Relaxed structures: GeSi2

The amount of B in GeSi2 was varied, by putting it in place of one Si atom (next to 4 Si) in cells of 48, 24 and 12 atoms. In each cell the atoms and the lattice relaxed.

GeSi2 (P2/m), relaxed in rev-vdW-DF2 (VASP):
{"group": "P2/m", "cell": {"a": 6.774, "b": 3.916, "c": 9.579, "beta": 90.01}, "sites": [["Ge", "2m", 0.3274, 0, 0.9602], ["Ge", "2n", 0.4998, 0.5, 0.3713], ["Si", "2m", 0.0002, 0, 0.3762], ["Si", "2m", 0.3277, 0, 0.7089], ["Si", "2n", 0.1605, 0.5, 0.2922], ["Si", "2n", 0.161, 0.5, 0.0456]]}

GeSi2 (P2/m), relaxed in HSE06 (our DFT code):
{"group": "P2/m", "cell": {"a": 6.753, "b": 3.9, "c": 9.547, "beta": 90.03}, "sites": [["Ge", "2m", 0.3277, 0, 0.9601], ["Ge", "2n", 0.4997, 0.5, 0.3715], ["Si", "2m", 0.0001, 0, 0.3761], ["Si", "2m", 0.328, 0, 0.7088], ["Si", "2n", 0.1608, 0.5, 0.2921], ["Si", "2n", 0.1613, 0.5, 0.0453]]}

B substituting for Si (next to 4 Si) in GeSi2 (P2/m), 3.12% B, relaxed in r2SCAN (our DFT code):
48
Lattice="-6.7023 7.7439 0.0039 -6.7023 -7.7439 0.0039 6.6969 0 9.4906" pbc="T T T"
Ge -8.893 -3.858 0.381
Si -5.614 -1.934 0.436
Ge -8.905 0 0.396
Ge -2.182 0 0.445
Si -5.614 1.934 0.436
Ge -8.893 3.858 0.381
Si -5.638 -5.835 0.504
Si -5.638 5.835 0.504
Si -2.214 -3.901 2.77
Si -5.591 -1.95 2.78
Si -8.915 0 2.786
Si -5.591 1.95 2.78
Si -2.214 3.901 2.77
Si -5.761 -6.021 2.865
Si -1.952 0 2.853
Si -5.761 6.021 2.865
Ge -3.432 -5.825 3.527
Ge -3.293 -1.899 3.512
Ge -3.293 1.899 3.512
Ge -3.432 5.825 3.527
Si -6.691 -3.919 3.563
Si -6.695 0 3.57
B -0.005 0 3.574
Si -6.691 3.919 3.563
Si -0.001 0 5.659
Si -0.012 -3.868 5.915
Si -6.706 0 5.925
Si -0.012 3.868 5.915
Ge -3.362 -5.811 5.97
Ge -3.341 -1.942 5.954
Ge -3.341 1.942 5.954
Ge -3.362 5.811 5.97
Si -1.088 -5.807 6.724
Si -4.514 -3.863 6.748
Si -1.054 -1.889 6.673
Si -4.497 0 6.727
Si 2.147 0 6.695
Si -1.054 1.889 6.673
Si -4.514 3.863 6.748
Si -1.088 5.807 6.724
Si -1.076 -1.917 9.031
Si -1.076 1.917 9.031
Si -1.088 -5.815 9.068
Ge 2.181 -3.899 9.138
Ge -4.521 0 9.113
Ge 2.204 0 9.101
Ge 2.181 3.899 9.138
Si -1.088 5.815 9.068

B substituting for Si (next to 4 Si) in GeSi2 (P2/m), 3.12% B, relaxed in PBEsol (our DFT code):
48
Lattice="-6.6904 7.7319 0.0042 -6.6904 -7.7319 0.0042 6.6845 0 9.4774" pbc="T T T"
Ge -8.873 -3.852 0.378
Si -5.606 -1.93 0.44
Ge -8.889 0 0.398
Ge -2.176 0 0.447
Si -5.606 1.93 0.44
Ge -8.873 3.852 0.378
Si -5.631 -5.827 0.512
Si -5.631 5.827 0.512
Si -2.208 -3.897 2.765
Si -5.581 -1.948 2.779
Si -8.9 0 2.786
Si -5.581 1.948 2.779
Si -2.208 3.897 2.765
Si -5.76 -6.021 2.867
Si -1.936 0 2.851
Si -5.76 6.021 2.867
Ge -3.433 -5.815 3.52
Ge -3.283 -1.893 3.503
Ge -3.283 1.893 3.503
Ge -3.433 5.815 3.52
Si -6.676 -3.916 3.557
Si -6.683 0 3.565
B -0.004 0 3.571
Si -6.676 3.916 3.557
Si -0.002 0 5.64
Si -0.014 -3.861 5.905
Ge -3.334 -1.941 5.945
Si -6.693 0 5.915
Ge -3.334 1.941 5.945
Si -0.014 3.861 5.905
Ge -3.358 -5.802 5.964
Ge -3.358 5.802 5.964
Si -1.084 -5.798 6.712
Si -4.51 -3.857 6.742
Si -1.048 -1.881 6.66
Si -4.489 0 6.717
Si 2.135 0 6.686
Si -1.048 1.881 6.66
Si -4.51 3.857 6.742
Si -1.084 5.798 6.712
Si -1.073 -1.912 9.013
Si -1.073 1.912 9.013
Si -1.083 -5.807 9.052
Ge 2.174 -3.895 9.13
Ge -4.517 0 9.101
Ge 2.199 0 9.09
Ge 2.174 3.895 9.13
Si -1.083 5.807 9.052

B substituting for Si (next to 4 Si) in GeSi2 (P2/m), 3.12% B, relaxed in HSE06 (our DFT code):
48
Lattice="-6.71 7.7458 0.0012 -6.71 -7.7458 0.0012 6.7084 0 9.4871" pbc="T T T"
Ge -8.901 -3.859 0.373
Si -5.623 -1.934 0.434
Ge -8.915 0 0.39
Ge -2.185 0 0.442
Si -5.623 1.934 0.434
Ge -8.901 3.859 0.373
Si -5.648 -5.837 0.503
Si -5.648 5.837 0.503
Si -2.214 -3.902 2.769
Si -5.597 -1.95 2.778
Si -8.92 0 2.782
Si -5.597 1.95 2.778
Si -2.214 3.902 2.769
Si -5.769 -6.025 2.865
Si -1.947 0 2.852
Si -5.769 6.025 2.865
Ge -3.438 -5.828 3.52
Ge -3.296 -1.898 3.505
Ge -3.296 1.898 3.505
Ge -3.438 5.828 3.52
Si -6.697 -3.921 3.557
Si -6.703 0 3.564
B -0.006 0 3.571
Si -6.697 3.921 3.557
Si 0.003 0 5.653
Si -0.01 -3.869 5.913
Si -6.709 0 5.918
Si -0.01 3.869 5.913
Ge -3.362 -5.813 5.967
Ge -3.341 -1.942 5.952
Ge -3.341 1.942 5.952
Ge -3.362 5.813 5.967
Si -1.085 -5.808 6.717
Si -4.519 -3.865 6.74
Si -1.051 -1.888 6.665
Si -4.504 0 6.72
Si 2.147 0 6.689
Si -1.051 1.888 6.665
Si -4.519 3.865 6.74
Si -1.085 5.808 6.717
Si -1.071 -1.917 9.023
Si -1.071 1.917 9.023
Si -1.081 -5.817 9.061
Ge 2.187 -3.901 9.137
Ge -4.522 0 9.108
Ge 2.211 0 9.098
Ge 2.187 3.901 9.137
Si -1.081 5.817 9.061

B substituting for Si (next to 4 Si) in GeSi2 (P2/m), 3.12% B, relaxed in rev-vdW-DF2 (CP2K):
48
Lattice="-6.7568 7.8065 0.005 -6.7568 -7.8065 0.005 6.7497 0 9.5651" pbc="T T T"
Ge -8.953 -3.89 0.377
Ge -8.968 0 0.395
Ge -2.188 0 0.445
Ge -8.953 3.89 0.377
Si -5.699 -5.884 0.525
Si -5.674 -1.949 0.454
Si -5.674 1.949 0.454
Si -5.699 5.884 0.525
Si -2.22 -3.933 2.789
Si -5.651 -1.966 2.806
Si -8.976 0 2.81
Si -5.651 1.966 2.806
Si -2.22 3.933 2.789
Si -5.825 -6.073 2.894
Si -1.951 0 2.877
Si -5.825 6.073 2.894
Ge -3.463 -5.872 3.548
Ge -3.319 -1.912 3.531
Ge -3.319 1.912 3.531
Ge -3.463 5.872 3.548
Si -6.746 -3.953 3.597
Si -6.751 0 3.603
B -0.004 0 3.609
Si -6.746 3.953 3.597
Si -0.002 0 5.698
Ge -3.39 -5.859 6.026
Si -0.013 -3.899 5.959
Ge -3.369 -1.96 6.008
Si -6.759 0 5.969
Ge -3.369 1.96 6.008
Si -0.013 3.899 5.959
Ge -3.39 5.859 6.026
Si -1.05 -1.903 6.72
Si 2.149 0 6.748
Si -1.05 1.903 6.72
Si -1.083 -5.854 6.774
Si -4.564 -3.895 6.806
Si -4.545 0 6.782
Si -4.564 3.895 6.806
Si -1.083 5.854 6.774
Si -1.084 -5.864 9.126
Si -1.073 -1.931 9.087
Si -1.073 1.931 9.087
Si -1.084 5.864 9.126
Ge 2.186 -3.932 9.221
Ge -4.571 0 9.192
Ge 2.21 0 9.18
Ge 2.186 3.932 9.221

B substituting for Si (next to 4 Si) in GeSi2 (P2/m), 6.25% B, relaxed in r2SCAN (our DFT code):
24
Lattice="-6.6688 3.842 0.0129 6.6688 3.842 -0.0129 0.0183 3.842 -9.4395" pbc="T T T"
Ge -2.166 7.684 -9.041
Ge 4.524 7.684 -9.033
Si 1.082 5.745 -8.943
Si 1.082 9.623 -8.943
Si -2.174 7.684 -6.66
Si -1.961 3.842 -6.607
Si 0.98 5.58 -6.593
Si 0.98 9.788 -6.593
Ge 3.325 5.791 -5.96
B 0.013 3.842 -5.888
Ge -3.344 5.735 -5.947
Si 0.043 7.684 -5.911
Si 0.009 3.842 -3.812
Si -0.006 7.684 -3.568
Ge 3.346 5.747 -3.524
Ge -3.322 5.779 -3.511
Si -1.043 1.965 -2.804
Si 2.138 3.842 -2.753
Si -1.043 5.719 -2.804
Si -4.475 3.842 -2.746
Si -1.062 1.928 -0.458
Si -1.062 5.756 -0.458
Ge -4.488 3.842 -0.371
Ge 2.175 3.842 -0.335

B substituting for Si (next to 4 Si) in GeSi2 (P2/m), 6.25% B, relaxed in PBEsol (our DFT code):
24
Lattice="-6.6555 3.8343 0.0141 6.6555 3.8343 -0.0141 0.02 3.8343 -9.4249" pbc="T T T"
Ge -2.159 7.669 -9.025
Ge 4.521 7.669 -9.02
Si 1.079 5.733 -8.92
Si 1.079 9.605 -8.92
Si -1.945 3.834 -6.595
Si 0.972 5.56 -6.576
Si -2.166 7.669 -6.645
Si 0.972 9.777 -6.576
Ge 3.316 5.785 -5.957
B 0.015 3.834 -5.879
Ge -3.339 5.718 -5.943
Si 0.051 7.669 -5.906
Si 0.01 3.834 -3.818
Si -0.008 7.669 -3.565
Ge 3.341 5.732 -3.519
Ge -3.315 5.771 -3.505
Si -1.036 1.966 -2.803
Si -1.036 5.703 -2.803
Si -4.468 3.834 -2.743
Si 2.125 3.834 -2.744
Si -1.057 1.925 -0.462
Si -1.057 5.743 -0.462
Ge -4.482 3.834 -0.37
Ge 2.168 3.834 -0.329

B substituting for Si (next to 4 Si) in GeSi2 (P2/m), 6.25% B, relaxed in HSE06 (our DFT code):
24
Lattice="-6.6708 3.8422 0.0136 6.6708 3.8422 -0.0136 0.0192 3.8422 -9.4428" pbc="T T T"
Ge -2.167 7.684 -9.047
Ge 4.526 7.684 -9.037
Si 1.079 5.745 -8.942
Si 1.079 9.624 -8.942
Si -2.166 7.684 -6.665
Si -1.952 3.842 -6.61
Si 0.979 5.577 -6.594
Si 0.979 9.792 -6.594
Ge 3.324 5.792 -5.962
B 0.014 3.842 -5.888
Ge -3.346 5.734 -5.948
Si 0.047 7.684 -5.912
Si 0.009 3.842 -3.815
Si -0.007 7.684 -3.569
Ge 3.348 5.746 -3.522
Ge -3.323 5.781 -3.508
Si -1.038 1.966 -2.808
Si 2.136 3.842 -2.754
Si -1.038 5.719 -2.808
Si -4.478 3.842 -2.749
Si -1.061 1.928 -0.461
Si -1.061 5.756 -0.461
Ge -4.494 3.842 -0.37
Ge 2.171 3.842 -0.333

B substituting for Si (next to 4 Si) in GeSi2 (P2/m), 6.25% B, relaxed in rev-vdW-DF2 (CP2K):
24
Lattice="-6.7246 3.8722 0.0142 6.7246 3.8722 -0.0142 0.0201 3.8722 -9.5124" pbc="T T T"
Ge -2.173 7.744 -9.117
Ge 4.577 7.744 -9.11
Si 1.078 5.788 -8.996
Si 1.078 9.701 -8.996
Si -1.958 3.872 -6.657
Si -2.179 7.744 -6.71
Si 0.973 5.621 -6.639
Si 0.973 9.868 -6.639
Ge -3.373 5.778 -6.003
Ge 3.352 5.839 -6.017
Si 0.045 7.744 -5.954
B 0.015 3.872 -5.926
Si 0.01 3.872 -3.847
Si -0.005 7.744 -3.599
Ge -3.348 5.827 -3.53
Ge 3.376 5.789 -3.545
Si -1.037 1.981 -2.832
Si -4.523 3.872 -2.768
Si 2.14 3.872 -2.77
Si -1.037 5.763 -2.832
Si -1.057 1.945 -0.478
Si -1.057 5.8 -0.478
Ge -4.536 3.872 -0.368
Ge 2.182 3.872 -0.326

B substituting for Si (next to 4 Si) in GeSi2 (P2/m), 12.5% B, relaxed in r2SCAN (our DFT code):
12
Lattice="0 -3.7742 0 -6.6045 0 0.0067 0.0094 0 -9.3535" pbc="T T T"
Ge -2.134 0 -8.93
Si -5.559 -1.887 -8.795
Si -1.936 0 -6.53
Si -5.744 -1.887 -6.441
Ge -3.34 -1.887 -5.915
B -6.591 0 -5.838
Si 0.001 0 -3.79
Ge -3.282 -1.887 -3.491
Si -1.009 -1.887 -2.821
Si -4.493 0 -2.724
Si -1.031 -1.887 -0.482
Ge -4.452 0 -0.325

B substituting for Si (next to 4 Si) in GeSi2 (P2/m), 12.5% B, relaxed in PBEsol (our DFT code):
12
Lattice="0 -3.7593 0 -6.593 0 0.0089 0.0125 0 -9.3389" pbc="T T T"
Ge -2.125 0 -8.911
Si -5.548 -1.88 -8.763
Si -1.922 0 -6.512
Si -5.746 -1.88 -6.416
Ge -3.34 -1.88 -5.916
B -6.573 0 -5.833
Si 0.002 0 -3.799
Ge -3.273 -1.88 -3.487
Si -0.999 -1.88 -2.82
Si -4.493 0 -2.716
Si -1.022 -1.88 -0.487
Ge -4.446 0 -0.32

B substituting for Si (next to 4 Si) in GeSi2 (P2/m), 12.5% B, relaxed in rev-vdW-DF2 (VASP):
12
Lattice="0 -3.7816 0 -6.6366 0 0.0094 0.0133 0 -9.3866" pbc="T T T"
Ge -2.137 0 -8.96
Si -5.587 -1.891 -8.813
Si -5.781 -1.891 -6.455
Si -1.933 0 -6.548
Ge -3.361 -1.891 -5.943
B -6.618 0 -5.855
Si 0.002 0 -3.809
Ge -3.294 -1.891 -3.502
Si -1.007 -1.891 -2.835
Si -4.52 0 -2.731
Si -1.028 -1.891 -0.491
Ge -4.475 0 -0.32

B substituting for Si (next to 4 Si) in GeSi2 (P2/m), 12.5% B, relaxed in HSE06 (our DFT code):
12
Lattice="0 -3.7653 0 -6.6097 0 0.0197 0.0278 0 -9.3661" pbc="T T T"
Ge -2.112 0 -8.934
Si -5.545 -1.883 -8.782
Si -1.914 0 -6.538
Si -5.747 -1.883 -6.436
Ge -3.337 -1.883 -5.916
B -6.579 0 -5.829
Si 0.005 0 -3.803
Ge -3.279 -1.883 -3.488
Si -1.001 -1.883 -2.825
Si -4.5 0 -2.716
Si -1.024 -1.883 -0.492
Ge -4.459 0 -0.319
